Tetragonal BaSr3Au8Al4Sn4 from first principles

This crystal was derived from BaAu2AlSn (P4/nmm) by replacing 75% of the Ba by Sr in an ordered pattern.

How was it computed?
The geometry is from r2SCAN (VASP, 520 eV cutoff) under symmetry constraints. Values from PBEsol (VASP), the machine-learned potential MACE-MPA-0 and SOGGA11 (VASP) follow a separate relaxation.

Computing times, on virtual CPUs of a shared Intel Xeon server
Method | k-points | One run
r2SCAN (VASP) | 5×5×5 | 3.2 min on 12 CPUs
PBEsol (VASP) | 5×5×5 | 2.9 min on 8 CPUs
SOGGA11 (VASP) | 5×5×5 | 2.7 min on 12 CPUs
MACE-MPA-0 | n/a | under 1 s on 1 CPU
One run is the wall time to compute the 20-atom cell from scratch, at fixed geometry with those k-points, plus any analysis of its bands, orbitals and charges, which differs between methods.

In a related crystal, the density of states within 0.4 eV of E_F still moved on a denser k-mesh. SOGGA11 is a GGA of the Minnesota family, which keeps the gradient expansion to second order and was otherwise fitted to molecules. The density of states is a broadened average over interpolated bands, and can be 20% or more from the value at the Fermi level itself.

What does the calculation predict?
Property | r2SCAN | PBEsol | MACE-MPA-0 | SOGGA11
Formation energy (eV/atom) | −0.665 | −0.643 | −0.621 | −0.690
Volume per atom (Å³) | 23.44 | 22.89 | 24.19 | 24.05
Density of states within 0.4 eV of E_F (states/eV per atom) | 0.39 | 0.42 | n/a | 0.42

It has no band gap in r2SCAN.

What is known of its stability?
At 0 K, MACE-MPA-0 finds a vibration that is very soft or unstable.

Where are the atoms?
{"space_group": "I4mm (No. 107)", "abc_angstrom": [6.521, 6.521, 22.044], "angles": [90, 90, 90], "sites": [["Al", "4b", 0, 0.5, 0.1968], ["Al", "2a", 0, 0, 0.3068], ["Al", "2a", 0, 0, 0.8029], ["Sn", "8c", 0.2526, 0.2526, 0.4986], ["Sr", "4b", 0, 0.5, 0.3688], ["Ba", "2a", 0, 0, 0.629], ["Sr", "2a", 0, 0, 0.1305], ["Au", "8c", 0.2467, 0.2467, 0.2511], ["Au", "4b", 0, 0.5, 0.0817], ["Au", "2a", 0, 0, 0.4203], ["Au", "2a", 0, 0, 0.9169]]}